Crystal record: SrCa3Pb2Sn2O12 (P1)

SrCa3Pb2Sn2O12 was modelled from Sr2PbSnO6 (P21/c) by replacing 75% of the Sr by Ca in an ordered pattern.

r2SCAN: meta-GGA DFT, gave the structure
HSE06: hybrid DFT, relaxed for itself
PBEsol: plane-wave DFT, relaxed for itself

Computing times, on virtual CPUs of a shared AMD EPYC server
Method | k-points | One run
r2SCAN | 5×4×3 | 2.7 min on 1 CPU
PBEsol | 5×4×3 | 90 s on 1 CPU
HSE06 | 3×3×2 | 83 s on 2 CPUs
One run is the wall time to compute the 20-atom cell from scratch, at fixed geometry with those k-points, plus any analysis of its bands, orbitals and charges, which differs between methods. Semilocal runs correct the energies, forces and stresses of HSE06 for a coarse k-mesh, and a single run's time leaves them out.

Spin-orbit coupling is left out of the properties listed below, though the crystal holds Pb. The HSE06 k-mesh is coarse, which can put its gap about 0.05 eV off.

Triclinic, P1 (No. 1), with a = 5.642 Å, b = 5.825 Å, c = 8.080 Å, α = 90.0°, β = 90.0°, γ = 89.9°
O (0.614, 0.545, 0.243), (0.386, 0.471, 0.758), (0.884, 0.053, 0.257), (0.090, 0.951, 0.743), (0.299, 0.190, 0.443), (0.706, 0.801, 0.547), (0.208, 0.696, 0.062), (0.802, 0.310, 0.945), (0.192, 0.709, 0.436), (0.816, 0.298, 0.557), (0.315, 0.204, 0.061), (0.698, 0.785, 0.946)
Ca (0.981, 0.557, 0.751), (0.014, 0.447, 0.250), (0.485, 0.940, 0.252)
Sr (0.512, 0.048, 0.750)
Sn (0.501, 0.498, 0.002), (0.998, 0.000, 0.497)
Pb (0.499, 0.497, 0.498), (0.000, 0, 0.003)

Property | r2SCAN | HSE06 | PBEsol
Band gap (eV) | 1.91 | 2.70 | 1.51
Formation energy (eV/atom) | −2.210 | −1.995 | −2.069
Volume per atom (Å³) | 13.28 | 13.18 | 13.25
Mean static permittivity | 20.5 | n/a | 24.9

In r2SCAN the gap is indirect; the valence edge is mainly O p.

At 0 K, r2SCAN finds no imaginary vibration at the zone centre. Its r2SCAN energy of mixing from Sr2PbSnO6 and Ca2PbSnO6 in the P21/c structure is +6 meV/atom.